Y2AgCuCl8 (P-4)

This crystal was derived from Sc2AgCuCl8 (P-4; itself made from CuAlCl4 by substitution) by replacing Sc by Y.

PBEsol: plane-wave DFT (Quantum ESPRESSO), gave the structure
HSEsol: hybrid DFT (VASP), at the PBEsol geometry
SevenNet-l3i5: machine-learned potential, relaxed for itself
SCAN: meta-GGA DFT (VASP), at the PBEsol geometry

Computing times, on virtual CPUs of a shared server
Method | k-points | One run
PBEsol (Quantum ESPRESSO) | 5×5×3 | 2 min on 8 CPUs
SCAN (VASP) | 5×5×3 | not given
HSEsol (VASP) | 3×3×2 | not given
SevenNet-l3i5 | n/a | under 1 s on 1 CPU
One run is the wall time to compute the 12-atom cell from scratch, at fixed geometry with those k-points, plus any analysis of its bands, orbitals and charges, which differs between methods.

The cell's proportions changed by 48% as it relaxed. The HSEsol k-mesh misses a band edge, which was reached by a step of 0.10 eV along the PBEsol bands.

The crystal is tetragonal (P-4). Its primitive cell in POSCAR format:
Y2AgCuCl8
1.0
0 -4.4218 4.4218
0 4.4218 4.4218
-7.9896 0 0
Cl Y Cu Ag
8 2 1 1
Direct
0.2886 0.2193 0.8532
0.7114 0.7807 0.8532
0.2859 0.1876 0.3836
0.1876 0.7141 0.6164
0.8124 0.2859 0.6164
0.2193 0.7114 0.1468
0.7807 0.2886 0.1468
0.7141 0.8124 0.3836
0 0.5 0.3494
0.5 0 0.6506
0 0 0.5
0 0 0

Y has 6 Cl at 2.50 to 2.78 Å; Cu has 4 Cl at 2.33 Å; Ag has 4 Cl at 2.55 Å.

Property | Method and value
Band gap (eV) | PBEsol gives 2.92, HSEsol gives 4.53, SCAN gives 3.30
Formation energy (eV/atom) | PBEsol gives −1.653, SevenNet-l3i5 gives −1.645
Volume per atom (Å³) | PBEsol gives 26.04, SevenNet-l3i5 gives 29.58
Bulk modulus (GPa) | SevenNet-l3i5 gives 9

In PBEsol the gap is indirect; the valence edge is mainly Cu d; the conduction edge is mainly Y d.

At 0 K, SevenNet-l3i5 finds no imaginary vibration in a supercell of 48 atoms.